Hexagonal Li2SrFe2 from first principles

The starting structure is that of Li4Ba (P63/mmc), with the Li on one of its sites replaced by Fe, and Ba replaced by Sr.

Method
VASP relaxed the atoms and the lattice in PBE, with PBE PAW potentials (Li_sv, Fe_pv, Sr_sv), a 520 eV cutoff, Gaussian smearing of 0.1 eV and 3×3×4 k-points along the computed cell's own vectors. The spins are collinear and spin–orbit coupling is left out, so no moment has an orbital part. An atom's moment is the part within a sphere round it, so the atoms' moments needn't add up to the cell's. In a test, such moments on V to Ni lay typically 0.2 to 0.4 μB from measured ordered moments. In a test, a search of spin orders like the one below ended with antiparallel spins for three in four known antiferromagnets, and with parallel ones for seven in eight ferromagnets.

Computing times, on virtual CPUs of a shared server
Method | k-points | Work | Runs | Total CPU time
PBE (VASP) | 3×3×4 | 1 cell of 30 atoms, relaxed | 4 | 6.4 h
A total includes any relaxation, mostly from another method's geometry, and further runs for band edges, spin states, other properties or references, whose cells and meshes can differ.

A machine-learned potential finds that the relaxed structure, once disturbed, distorts and gains about 12 meV per atom or more. The PBE formation energy is against the pure elements, each relaxed by the same method, and has no fitted corrections. In a test on known compounds, such values lay typically 0.05 eV per atom from measured enthalpies, and over 0.18 in one case of ten.

Structure
The crystal is hexagonal, P63/mmc (No. 194), with a = 9.587 Å, c = 7.229 Å. These and the sites are of the conventional cell, and the computed one has 30 atoms.

Element | Site | Position | Spin moment in PBE (μB)
Li | 2a | 0, 0, 0 | −0.03
Li | 4f | 2/3, 1/3, 0.0858 | −0.02
Li | 6h | 0.1075, 0.2150, 1/4 | −0.03
Fe | 12k | 0.3159, 0.1579, 0.0868 | 2.58
Sr | 6h | 0.0461, 0.5231, 1/4 | −0.05

Results
Net spin moment of the 30-atom cell: PBE gives 28.85 μB
Formation energy: PBE gives 0.425 eV/atom
Volume: PBE gives 19.18 Å³ per atom

In PBE the state given has parallel spins, and no gap or one of under 0.1 eV. Its spins started with sizes of 3 μB on Fe. The crystal was first relaxed from a start with parallel spins, and two other patterns of signs were then tried at that geometry. The first state is the one given. The nearest other had antiparallel spins that don't cancel, with a net moment of 18.96 μB for this cell, and lay 13 meV per atom of Fe above it. An order that wasn't tried may lie lower. The relaxation kept the symmetry of the atoms and their starting spins. Any distortions of under 0.02 Å were then averaged out.

As the formation energy is positive, the crystal is unstable against its elements in this method.